Relaxed structures: Fe2CoNi2

Films of Fe2CoNi2 with (110) faces were cut to different thicknesses. Each has the bulk's composition, and bare surfaces. The in-plane lattice was held at the bulk's, and all atoms relaxed.

Fe2CoNi2 (I4mm), spin-polarized, relaxed in PBEsol (Quantum ESPRESSO):
{"group": "I4mm", "cell": {"a": 2.457, "c": 17.771}, "sites": [["Co", "2a", 0, 0, 0.0021], ["Fe", "2a", 0, 0, 0.2002], ["Fe", "2a", 0, 0, 0.3992], ["Ni", "2a", 0, 0, 0.5989], ["Ni", "2a", 0, 0, 0.7996]]}

The (110) surface of Fe2CoNi2 (I4mm), 3.5 Å film, spin-polarized, relaxed in PBEsol (Quantum ESPRESSO):
10
Lattice="9.0548 0.0012 0 -0.6673 3.4103 0 0 0 14.737" pbc="T T F"
Fe 1.756 0.344 6.494
Fe 5.228 1.023 6.514
Co -0.331 1.706 6.621
Ni 3.159 2.389 6.563
Ni 6.628 3.067 6.57
Co 0.003 0.001 8.116
Ni 3.493 0.683 8.174
Ni 6.962 1.362 8.167
Fe 1.423 2.049 8.243
Fe 4.894 2.728 8.223

The (110) surface of Fe2CoNi2 (I4mm), 5.2 Å film, spin-polarized, relaxed in PBEsol (Quantum ESPRESSO):
15
Lattice="9.0548 0.0012 0 -0.6673 3.4103 0 0 0 16.474" pbc="T T F"
Fe 1.712 0.335 6.505
Fe 5.245 1.026 6.498
Ni 3.166 2.39 6.538
Co -0.311 1.71 6.596
Ni 6.639 3.069 6.557
Ni 3.499 0.685 8.237
Ni 6.972 1.364 8.237
Fe 1.453 2.055 8.237
Fe 4.888 2.727 8.237
Co 8.33 3.4 8.237
Co -0.311 1.71 9.878
Ni 3.166 2.39 9.936
Ni 6.639 3.069 9.917
Fe 1.712 0.335 9.969
Fe 5.245 1.026 9.976

The (110) surface of Fe2CoNi2 (I4mm), 6.9 Å film, spin-polarized, relaxed in PBEsol (Quantum ESPRESSO):
20
Lattice="9.0548 0.0012 0 -0.6673 3.4103 0 0 0 18.2111" pbc="T T F"
Fe 1.735 0.339 6.491
Fe 5.241 1.025 6.489
Ni 3.159 2.388 6.529
Co -0.321 1.708 6.629
Ni 6.659 3.073 6.567
Ni 3.498 0.684 8.22
Ni 6.964 1.363 8.241
Fe 1.446 2.053 8.24
Fe 4.883 2.726 8.213
Co 8.341 3.402 8.217
Fe 1.78 0.348 9.971
Fe 5.217 1.021 9.999
Co 8.674 1.697 9.994
Ni 3.164 2.389 9.991
Ni 6.631 3.068 9.97
Co 0.012 0.002 11.582
Ni 6.993 1.368 11.644
Ni 3.492 0.683 11.682
Fe 1.401 2.045 11.72
Fe 4.907 2.731 11.722
